Relaxed structures: Pb3CdS2Se2

Biaxial strain was applied to Pb3CdS2Se2 in the (11-20) plane. Positive strain is tensile. Indices refer to the conventional cell of the ordered crystal (R3m). The atoms and the rest of the lattice relaxed, so that the only stress is the imposed one.

Pb3CdS2Se2 (R3m), relaxed in HSE06 (VASP):
{"group": "R3m", "cell": {"a": 4.2, "c": 41.177}, "sites": [["Cd", "3a", 0, 0, 0.0031], ["Pb", "3a", 0, 0, 0.2536], ["Pb", "3a", 0, 0, 0.4972], ["Pb", "3a", 0, 0, 0.7468], ["S", "3a", 0, 0, 0.1217], ["S", "3a", 0, 0, 0.3707], ["Se", "3a", 0, 0, 0.632], ["Se", "3a", 0, 0, 0.8751]]}

Pb3CdS2Se2 (R3m), relaxed in vdW-DF-cx (SIESTA):
{"group": "R3m", "cell": {"a": 4.199, "c": 41.104}, "sites": [["Cd", "3a", 0, 0, 0.0034], ["Pb", "3a", 0, 0, 0.2539], ["Pb", "3a", 0, 0, 0.4968], ["Pb", "3a", 0, 0, 0.7464], ["S", "3a", 0, 0, 0.1213], ["S", "3a", 0, 0, 0.3701], ["Se", "3a", 0, 0, 0.6329], ["Se", "3a", 0, 0, 0.8752]]}

Pb3CdS2Se2 (R3m), -0.75% biaxial strain in the (11-20) plane, relaxed in HSE06 (VASP):
{"group": "Cm", "cell": {"a": 7.219, "b": 4.234, "c": 13.834, "beta": 100.02}, "sites": [["Cd", "2a", 0.0044, 0, 0.0089], ["Pb", "2a", 0.2466, 0.5, 0.24], ["Pb", "2a", 0.2545, 0, 0.7606], ["Pb", "2a", 0.4963, 0, 0.4911], ["S", "2a", 0.1198, 0, 0.3652], ["S", "2a", 0.3661, 0, 0.1125], ["Se", "2a", 0.1362, 0.5, 0.8962], ["Se", "2a", 0.3761, 0.5, 0.6255]]}

Pb3CdS2Se2 (R3m), -0.75% biaxial strain in the (11-20) plane, relaxed in PBEsol (VASP):
{"group": "Cm", "cell": {"a": 7.153, "b": 4.194, "c": 13.671, "beta": 100.04}, "sites": [["Cd", "2a", 0.0042, 0, 0.0097], ["Pb", "2a", 0.2459, 0.5, 0.2398], ["Pb", "2a", 0.2546, 0, 0.7609], ["Pb", "2a", 0.4962, 0, 0.4905], ["S", "2a", 0.1201, 0, 0.3645], ["S", "2a", 0.3672, 0, 0.1116], ["Se", "2a", 0.1357, 0.5, 0.8975], ["Se", "2a", 0.3759, 0.5, 0.6255]]}

Pb3CdS2Se2 (R3m), -0.75% biaxial strain in the (11-20) plane, relaxed in r2SCAN (VASP):
{"group": "Cm", "cell": {"a": 7.227, "b": 4.239, "c": 13.861, "beta": 100.01}, "sites": [["Cd", "2a", 0.0042, 0, 0.0092], ["Pb", "2a", 0.2463, 0.5, 0.24], ["Pb", "2a", 0.2545, 0, 0.7607], ["Pb", "2a", 0.4963, 0, 0.491], ["S", "2a", 0.1199, 0, 0.3648], ["S", "2a", 0.3666, 0, 0.1121], ["Se", "2a", 0.1361, 0.5, 0.8967], ["Se", "2a", 0.3761, 0.5, 0.6255]]}

Pb3CdS2Se2 (R3m), -0.75% biaxial strain in the (11-20) plane, relaxed in vdW-DF-cx (SIESTA):
{"group": "Cm", "cell": {"a": 7.218, "b": 4.231, "c": 13.809, "beta": 100.03}, "sites": [["Cd", "2a", 0.004, 0, 0.0102], ["Pb", "2a", 0.2458, 0.5, 0.2391], ["Pb", "2a", 0.2548, 0, 0.7617], ["Pb", "2a", 0.4964, 0, 0.4903], ["S", "2a", 0.1202, 0, 0.3639], ["S", "2a", 0.3674, 0, 0.1105], ["Se", "2a", 0.1355, 0.5, 0.8988], ["Se", "2a", 0.376, 0.5, 0.6255]]}

Pb3CdS2Se2 (R3m), -1.5% biaxial strain in the (11-20) plane, relaxed in HSE06 (VASP):
{"group": "Cm", "cell": {"a": 7.165, "b": 4.271, "c": 13.729, "beta": 100.02}, "sites": [["Cd", "2a", 0.0056, 0, 0.0084], ["Pb", "2a", 0.2459, 0.5, 0.2397], ["Pb", "2a", 0.2555, 0, 0.7603], ["Pb", "2a", 0.4954, 0, 0.4908], ["S", "2a", 0.1182, 0, 0.3655], ["S", "2a", 0.3622, 0, 0.1131], ["Se", "2a", 0.1402, 0.5, 0.8964], ["Se", "2a", 0.377, 0.5, 0.6257]]}

Pb3CdS2Se2 (R3m), -1.5% biaxial strain in the (11-20) plane, relaxed in PBEsol (VASP):
{"group": "Cm", "cell": {"a": 7.098, "b": 4.228, "c": 13.568, "beta": 100.04}, "sites": [["Cd", "2a", 0.0049, 0, 0.0096], ["Pb", "2a", 0.245, 0.5, 0.2397], ["Pb", "2a", 0.2556, 0, 0.7608], ["Pb", "2a", 0.4956, 0, 0.4904], ["S", "2a", 0.1189, 0, 0.3645], ["S", "2a", 0.3643, 0, 0.1119], ["Se", "2a", 0.1388, 0.5, 0.8976], ["Se", "2a", 0.3768, 0.5, 0.6255]]}

Pb3CdS2Se2 (R3m), -1.5% biaxial strain in the (11-20) plane, relaxed in r2SCAN (VASP):
{"group": "Cm", "cell": {"a": 7.173, "b": 4.275, "c": 13.757, "beta": 100.01}, "sites": [["Cd", "2a", 0.0052, 0, 0.0089], ["Pb", "2a", 0.2455, 0.5, 0.2398], ["Pb", "2a", 0.2555, 0, 0.7605], ["Pb", "2a", 0.4956, 0, 0.4908], ["S", "2a", 0.1185, 0, 0.365], ["S", "2a", 0.363, 0, 0.1125], ["Se", "2a", 0.1397, 0.5, 0.8969], ["Se", "2a", 0.377, 0.5, 0.6256]]}

Pb3CdS2Se2 (R3m), -1.5% biaxial strain in the (11-20) plane, relaxed in vdW-DF-cx (SIESTA):
{"group": "Cm", "cell": {"a": 7.164, "b": 4.264, "c": 13.705, "beta": 100.03}, "sites": [["Cd", "2a", 0.0046, 0, 0.01], ["Pb", "2a", 0.2448, 0.5, 0.2388], ["Pb", "2a", 0.2556, 0, 0.7617], ["Pb", "2a", 0.4958, 0, 0.4901], ["S", "2a", 0.1191, 0, 0.3639], ["S", "2a", 0.3647, 0, 0.1107], ["Se", "2a", 0.1386, 0.5, 0.8989], ["Se", "2a", 0.3769, 0.5, 0.6258]]}

Pb3CdS2Se2 (R3m), -2.25% biaxial strain in the (11-20) plane, relaxed in HSE06 (VASP):
{"group": "Cm", "cell": {"a": 7.11, "b": 4.309, "c": 13.625, "beta": 100.02}, "sites": [["Cd", "2a", 0.0068, 0, 0.0079], ["Pb", "2a", 0.245, 0.5, 0.2395], ["Pb", "2a", 0.2566, 0, 0.76], ["Pb", "2a", 0.4945, 0, 0.4905], ["S", "2a", 0.1166, 0, 0.3659], ["S", "2a", 0.3588, 0, 0.1138], ["Se", "2a", 0.1439, 0.5, 0.8966], ["Se", "2a", 0.3779, 0.5, 0.6259]]}

Pb3CdS2Se2 (R3m), -2.25% biaxial strain in the (11-20) plane, relaxed in PBEsol (VASP):
{"group": "Cm", "cell": {"a": 7.044, "b": 4.264, "c": 13.464, "beta": 100.04}, "sites": [["Cd", "2a", 0.0057, 0, 0.0094], ["Pb", "2a", 0.2441, 0.5, 0.2396], ["Pb", "2a", 0.2566, 0, 0.7607], ["Pb", "2a", 0.495, 0, 0.4901], ["S", "2a", 0.1177, 0, 0.3647], ["S", "2a", 0.3616, 0, 0.1123], ["Se", "2a", 0.1417, 0.5, 0.8977], ["Se", "2a", 0.3776, 0.5, 0.6256]]}

Pb3CdS2Se2 (R3m), -2.25% biaxial strain in the (11-20) plane, relaxed in r2SCAN (VASP):
{"group": "Cm", "cell": {"a": 7.118, "b": 4.312, "c": 13.652, "beta": 100.01}, "sites": [["Cd", "2a", 0.0062, 0, 0.0085], ["Pb", "2a", 0.2446, 0.5, 0.2396], ["Pb", "2a", 0.2566, 0, 0.7603], ["Pb", "2a", 0.4948, 0, 0.4905], ["S", "2a", 0.117, 0, 0.3653], ["S", "2a", 0.3598, 0, 0.1131], ["Se", "2a", 0.1431, 0.5, 0.897], ["Se", "2a", 0.3779, 0.5, 0.6257]]}

Pb3CdS2Se2 (R3m), -2.25% biaxial strain in the (11-20) plane, relaxed in vdW-DF-cx (SIESTA):
{"group": "Cm", "cell": {"a": 7.109, "b": 4.299, "c": 13.6, "beta": 100.03}, "sites": [["Cd", "2a", 0.0052, 0, 0.0099], ["Pb", "2a", 0.2438, 0.5, 0.2388], ["Pb", "2a", 0.2565, 0, 0.7617], ["Pb", "2a", 0.4955, 0, 0.4901], ["S", "2a", 0.1181, 0, 0.364], ["S", "2a", 0.3622, 0, 0.1109], ["Se", "2a", 0.141, 0.5, 0.8988], ["Se", "2a", 0.3776, 0.5, 0.6258]]}

Pb3CdS2Se2 (R3m), -2.25% biaxial strain in the (11-20) plane, other dimensions held, relaxed in HSE06 (VASP):
{"group": "Cm", "cell": {"a": 7.11, "b": 4.2, "c": 13.625, "beta": 100.02}, "sites": [["Cd", "2a", 0.0045, 0, 0.0092], ["Pb", "2a", 0.2457, 0.5, 0.2398], ["Pb", "2a", 0.255, 0, 0.7608], ["Pb", "2a", 0.496, 0, 0.4909], ["S", "2a", 0.1197, 0, 0.365], ["S", "2a", 0.366, 0, 0.1125], ["Se", "2a", 0.1369, 0.5, 0.8964], ["Se", "2a", 0.3763, 0.5, 0.6254]]}

Pb3CdS2Se2 (R3m), -2.25% biaxial strain in the (11-20) plane, other dimensions held, relaxed in PBEsol (VASP):
{"group": "Cm", "cell": {"a": 7.044, "b": 4.161, "c": 13.464, "beta": 100.04}, "sites": [["Cd", "2a", 0.0043, 0, 0.01], ["Pb", "2a", 0.2454, 0.5, 0.2397], ["Pb", "2a", 0.255, 0, 0.7609], ["Pb", "2a", 0.4961, 0, 0.4903], ["S", "2a", 0.1199, 0, 0.3643], ["S", "2a", 0.3667, 0, 0.1117], ["Se", "2a", 0.1365, 0.5, 0.8977], ["Se", "2a", 0.3762, 0.5, 0.6254]]}

Pb3CdS2Se2 (R3m), -2.25% biaxial strain in the (11-20) plane, other dimensions held, relaxed in r2SCAN (VASP):
{"group": "Cm", "cell": {"a": 7.118, "b": 4.204, "c": 13.652, "beta": 100.01}, "sites": [["Cd", "2a", 0.0043, 0, 0.0095], ["Pb", "2a", 0.2456, 0.5, 0.2399], ["Pb", "2a", 0.2549, 0, 0.7607], ["Pb", "2a", 0.496, 0, 0.4907], ["S", "2a", 0.1197, 0, 0.3647], ["S", "2a", 0.3663, 0, 0.1122], ["Se", "2a", 0.1368, 0.5, 0.8969], ["Se", "2a", 0.3763, 0.5, 0.6254]]}

Pb3CdS2Se2 (R3m), -2.25% biaxial strain in the (11-20) plane, other dimensions held, relaxed in vdW-DF-cx (SIESTA):
{"group": "Cm", "cell": {"a": 7.109, "b": 4.199, "c": 13.6, "beta": 100.03}, "sites": [["Cd", "2a", 0.004, 0, 0.0103], ["Pb", "2a", 0.2452, 0.5, 0.2389], ["Pb", "2a", 0.2552, 0, 0.7618], ["Pb", "2a", 0.4964, 0, 0.4901], ["S", "2a", 0.12, 0, 0.3638], ["S", "2a", 0.3666, 0, 0.1105], ["Se", "2a", 0.1362, 0.5, 0.8989], ["Se", "2a", 0.3764, 0.5, 0.6257]]}
